Monoclinic V2Cr2O5F7 from first principles

The starting structure is that of V4O5F7 (C2), with the V on one of its sites replaced by Cr.

VASP relaxed the atoms and the lattice in PBE+U, with PBE PAW potentials (O, F, V_pv, Cr_pv), a 520 eV cutoff, Gaussian smearing of 0.05 eV, U = 3.25 eV on V d, U = 3.7 eV on Cr d and 5×5×3 k-points along the computed cell's own vectors. r2SCAN was run once at that geometry, with no U, from the same starting spins. Its potential for Cr has the 3p shell in the core. The spins are collinear and spin–orbit coupling is left out, so no moment has an orbital part. An atom's moment is the part within a sphere round it, so the atoms' moments needn't add up to the cell's. In a test, such moments on V to Ni lay typically 0.2 to 0.4 μB from measured ordered moments. In a test, a search of spin orders like the one below ended with antiparallel spins for three in four known antiferromagnets, and with parallel ones for seven in eight ferromagnets.

Computing times, on virtual CPUs of a shared Intel Xeon server
Method | k-points | Work | Runs | Total CPU time
PBE+U (VASP) | 5×5×3 | 1 cell of 16 atoms, relaxed | 4 | 88 min
r2SCAN (VASP) | 5×5×3 | 1 cell of 16 atoms, fixed geometry | 1 | 69 min
A total includes any relaxation, mostly from another method's geometry, and further runs for band edges, spin states, other properties or references, whose cells and meshes can differ.

The PBE+U formation energy is against the pure elements, each relaxed by the same method but with no U on V or Cr. It includes the fitted corrections of Wang et al. (2021) that the Materials Project uses: −0.687 eV for each O, −0.462 eV for each F, −1.700 eV for each V and −1.999 eV for each Cr. In a test on known compounds, such values lay typically 0.05 eV per atom from measured enthalpies, and over 0.18 in one case of ten. It doesn't show whether the crystal is stable against other compounds.

Net spin moment of the 16-atom cell: PBE+U gives 5.00 μB, r2SCAN gives 5.00 μB
Formation energy: PBE+U gives −2.586 eV/atom
Volume: PBE+U gives 12.78 Å³ per atom

In PBE+U the state given has antiparallel spins that don't cancel, and a gap at the computed k-points. Its spins started with sizes of 3 μB on V and 4 μB on Cr. The crystal was first relaxed from a start with parallel spins, and one other pattern of signs was then tried at that geometry. The first state is the one given. The other had antiparallel spins that cancel, and lay 325 meV per atom of Cr above it. An order that wasn't tried may lie lower. The relaxation kept the symmetry of the atoms and their starting spins. Any distortions of under 0.02 Å were then averaged out.

The crystal is monoclinic, C2 (No. 5), with a = 9.289 Å, b = 5.204 Å, c = 8.952 Å, β = 109.1°. These and the sites are of the conventional cell, and the computed one has 16 atoms.

Element | Site | Position | Spin moment in PBE+U (μB) | Spin moment in r2SCAN (μB)
O | 4c | 0.0020, 0.8218, 0.2090 | −0.06 | −0.06
O | 4c | 0.2559, 0.3954, 0.5394 | −0.02 | −0.02
O | 2a | 0, 0.2373, 0 | −0.46 | −0.40
F | 4c | 0.0067, 0.3247, 0.2990 | 0.00 | 0.01
F | 4c | 0.2486, 0.0305, 0.7505 | −0.01 | 0.00
F | 2b | 0, 0.6827, 1/2 | 0.00 | 0.00
F | 4c | 0.2477, 0.9239, 0.0522 | 0.00 | 0.02
V | 4c | 0.1275, 0.6659, 0.3635 | 0.10 | 0.13
Cr | 4c | 0.1130, 0.1278, 0.8807 | 2.70 | 2.59